Relaxed structures: TiSi

Superlattices of TiSi and TaSi were built with (001) interfaces. Each has n planes of Ti and then n of Ta, and n was varied. Each stands free: its atoms and lattice relaxed, so the two kinds of layer share one in-plane lattice. The two pure crystals are given unstrained, in the same structure.

TiSi (Pnma), relaxed in MS-B86bl (VASP):
{"group": "Pnma", "cell": {"a": 6.519, "b": 3.642, "c": 5.014}, "sites": [["Si", "4c", 0.0448, 0.25, 0.6443], ["Ti", "4c", 0.1747, 0.25, 0.1271]]}

TaTiSi2 (Pmc21), 2 + 2 superlattice, relaxed in r2SCAN (VASP):
{"group": "Pmc2_1", "cell": {"a": 3.701, "b": 4.99, "c": 6.462}, "sites": [["Si", "2a", 0, 0.1137, 0.0434], ["Si", "2b", 0.5, 0.3944, 0.9557], ["Ta", "2b", 0.5, 0.1216, 0.3249], ["Ti", "2a", 0, 0.3773, 0.676]]}

TaTiSi2 (Pmc21), 2 + 2 superlattice, relaxed in PBEsol (VASP):
{"group": "Pmc2_1", "cell": {"a": 3.687, "b": 4.977, "c": 6.425}, "sites": [["Si", "2a", 0, 0.1121, 0.0436], ["Si", "2b", 0.5, 0.3961, 0.9555], ["Ta", "2b", 0.5, 0.1208, 0.3249], ["Ti", "2a", 0, 0.3776, 0.676]]}

TaTiSi2 (Pmc21), 2 + 2 superlattice, relaxed in MS-B86bl (VASP):
{"group": "Pmc2_1", "cell": {"a": 3.705, "b": 5.003, "c": 6.452}, "sites": [["Si", "2a", 0, 0.1125, 0.044], ["Si", "2b", 0.5, 0.3943, 0.9552], ["Ta", "2b", 0.5, 0.1221, 0.3257], ["Ti", "2a", 0, 0.3769, 0.6751]]}

TaTiSi2 (P21/m), 4 + 4 superlattice, relaxed in r2SCAN (VASP):
{"group": "P2_1/m", "cell": {"a": 6.472, "b": 3.698, "c": 9.979, "beta": 90.02}, "sites": [["Si", "2e", 0.0433, 0.75, 0.9302], ["Si", "2e", 0.0444, 0.75, 0.4289], ["Si", "2e", 0.4528, 0.25, 0.1751], ["Si", "2e", 0.459, 0.25, 0.6844], ["Ta", "2e", 0.1759, 0.75, 0.6863], ["Ta", "2e", 0.3258, 0.25, 0.4377], ["Ti", "2e", 0.175, 0.75, 0.1872], ["Ti", "2e", 0.3228, 0.25, 0.934]]}

TaTiSi2 (P21/m), 4 + 4 superlattice, relaxed in PBEsol (VASP):
{"group": "P2_1/m", "cell": {"a": 6.431, "b": 3.686, "c": 9.95, "beta": 90.01}, "sites": [["Si", "2e", 0.0431, 0.75, 0.9296], ["Si", "2e", 0.0448, 0.75, 0.4279], ["Si", "2e", 0.452, 0.25, 0.1733], ["Si", "2e", 0.4595, 0.25, 0.6845], ["Ta", "2e", 0.1761, 0.75, 0.6861], ["Ta", "2e", 0.3264, 0.25, 0.4376], ["Ti", "2e", 0.1748, 0.75, 0.1866], ["Ti", "2e", 0.3221, 0.25, 0.9335]]}

TaTiSi2 (P21/m), 4 + 4 superlattice, relaxed in MS-B86bl (VASP):
{"group": "P2_1/m", "cell": {"a": 6.475, "b": 3.701, "c": 9.992, "beta": 90.05}, "sites": [["Si", "2e", 0.0435, 0.25, 0.5704], ["Si", "2e", 0.045, 0.25, 0.0717], ["Si", "2e", 0.4538, 0.75, 0.3247], ["Si", "2e", 0.4577, 0.75, 0.8169], ["Ta", "2e", 0.1748, 0.25, 0.8139], ["Ta", "2e", 0.3259, 0.75, 0.0622], ["Ti", "2e", 0.1761, 0.25, 0.3134], ["Ti", "2e", 0.3226, 0.75, 0.5655]]}

TaSi (Pnma), relaxed in r2SCAN (VASP):
{"group": "Pnma", "cell": {"a": 6.408, "b": 3.826, "c": 4.953}, "sites": [["Si", "4c", 0.0428, 0.25, 0.6377], ["Ta", "4c", 0.1772, 0.25, 0.1281]]}

TaSi (Pnma), relaxed in PBEsol (VASP):
{"group": "Pnma", "cell": {"a": 6.364, "b": 3.827, "c": 4.946}, "sites": [["Si", "4c", 0.0433, 0.25, 0.6392], ["Ta", "4c", 0.1767, 0.25, 0.1294]]}

TaSi (Pnma), relaxed in MS-B86bl (VASP):
{"group": "Pnma", "cell": {"a": 6.365, "b": 3.849, "c": 4.952}, "sites": [["Si", "4c", 0.0433, 0.25, 0.6394], ["Ta", "4c", 0.1767, 0.25, 0.1298]]}
